WMoRuPt (Ama2)

WMoRuPt was derived from NbMoRuPt (Ama2; itself made from Mo3Pt by substitution) by replacing Nb by W.

We optimised the atoms and lattice with plane-wave r2SCAN in our DFT code, keeping the symmetry. For comparison we relaxed it with the hybrid HSE06 (our DFT code), PBEsol (our DFT code) and the hybrid HSEsol+SOC (our DFT code).

Computing times, on virtual CPUs of a shared AMD EPYC server
Method | k-points | One run
r2SCAN (our DFT code) | 8×8×8 | 97 s on 1 CPU
r2SCAN (VASP) | 8×8×8 | not given
PBEsol (our DFT code) | 8×8×8 | 72 s on 1 CPU
r2SCAN+SOC (our DFT code) | 8×8×8 | 2.6 min on 2 CPUs
HSE06 (our DFT code) | 7×7×7 | 53 s on 8 CPUs
HSEsol+SOC (our DFT code) | 7×7×7 | 4.2 min on 16 CPUs
One run is the wall time to compute the 8-atom cell from scratch, at fixed geometry with those k-points, plus any analysis of its bands, orbitals and charges, which differs between methods.

HSE06 tends to make a metal's bands too wide and its moments too large, so a GGA is often nearer to measurement. HSEsol+SOC tends to make a metal's bands too wide and its moments too large, so a GGA is often nearer to measurement. HSEsol is HSE06's screened hybrid on PBEsol in place of PBE. The density of states is a broadened average over interpolated bands, and can be 20% or more from the value at the Fermi level itself.

{"space_group": "Ama2 (No. 40)", "abc_angstrom": [4.972, 7.124, 6.841], "angles": [90, 90, 90], "sites": [["W", "4a", 0, 0, 0.5065], ["Mo", "4b", 0.25, 0.1202, 0.1281], ["Ru", "4b", 0.25, 0.3823, 0.366], ["Pt", "4b", 0.25, 0.2471, 0.7494]]}

At 0 K, PBEsol finds an imaginary vibration in a supercell of 64 atoms, which may only come from too few k-points.

Property | Method and value
Formation energy (eV/atom) | r2SCAN gives −0.009, HSE06 gives −0.019, PBEsol gives −0.021
Volume per atom (Å³) | r2SCAN gives 15.14, HSE06 gives 14.95, PBEsol gives 14.93, HSEsol+SOC gives 14.67
Bulk modulus (GPa) | PBEsol gives 308
Density of states at E_F (states/eV per atom) | r2SCAN gives 0.63, HSE06 gives 0.35, PBEsol gives 0.72, HSEsol+SOC gives 0.37
Highest phonon at Γ (cm⁻¹) | PBEsol gives 256

It has no band gap in r2SCAN, and the states at the Fermi level are mainly Ru d, Mo d and W d. It has none in HSE06 or HSEsol+SOC either. The machine-learned potential SevenNet-0 disagrees on the formation energy, giving −0.202 eV/atom.